Monoclinic VNb2CN2 from first principles

VNb2CN2 was modelled from TaNb2CN2 (C2; itself made from NbN by substitution) by replacing Ta by V.

The geometry is from PBEsol (VASP, 520 eV cutoff) under symmetry constraints. Values from the machine-learned potential PET-MAD-S 1.6 follow a separate relaxation.

Computing times, on virtual CPUs of a shared server
Method | k-points | One run
PBEsol (VASP) | 9×9×9 | 3.1 min on 1 CPU
rSCAN (VASP) | 9×9×9 | 5.2 min on 2 CPUs
PET-MAD-S 1.6 | n/a | under 1 s on 1 CPU
One run is the wall time to compute the 6-atom cell from scratch, at fixed geometry with those k-points, plus any analysis of its bands, orbitals and charges, which differs between methods.

In a related crystal, the Drude plasma energy (mean over directions) still moved with a finer grid through the Fermi surface. The formation energy's elemental references include diamond-cubic C. The plasma energy is the unscreened one, from the bands' slopes on the Fermi surface, which was sampled on a fine grid of its own, and not on the k-mesh. It is not the plasmon's energy, which is shifted by transitions between bands. Among metals that have been measured, Drude fits to optical data mostly come within 10% of such values for simple and noble metals. They are up to about 40% lower for transition metals and their compounds, and lower still for strongly correlated ones. The mean over directions is a root mean square. The product ρλ of resistivity and mean free path follows from the Fermi surface alone, which was sampled on a fine grid of its own, and not on the k-mesh. It assumes one mean free path λ for all electrons, and gives neither ρ nor λ by itself. The smaller it is, the less resistivity a thin film's or wire's surfaces add. As a guide to real films it is rough: among metals that have been measured, fits to resistivity against thickness match it for some, and are larger for most, at times tenfold. The mean over directions is a harmonic one.

The crystal is monoclinic (C2). Its primitive cell in extended XYZ format, in Å:
6
Lattice="3.1417 -2.5126 0.0311 3.1417 2.5126 0.0311 -1.1432 0 3.844" pbc="T T T"
C 3.142 2.488 0.031
N 3.813 0.011 1.327
N 1.327 0.011 2.58
Nb 1.887 -0.835 0.675
Nb 3.253 -0.835 3.231
V 2.57 1.672 1.953

At 0 K, PET-MAD-S 1.6 finds no imaginary vibration in a supercell of 48 atoms.

Property | PBEsol | PET-MAD-S 1.6
Formation energy (eV/atom) | −0.967 | −1.029
Volume per atom (Å³) | 10.14 | 10.40
Drude plasma energy (mean over directions), in eV | 3.73 | n/a
Resistivity times mean free path, ρλ (mean over directions), in 10⁻¹⁶ Ω m² | 11.9 | n/a

It has no band gap in PBEsol, and the states at the Fermi level are mainly V d and Nb d.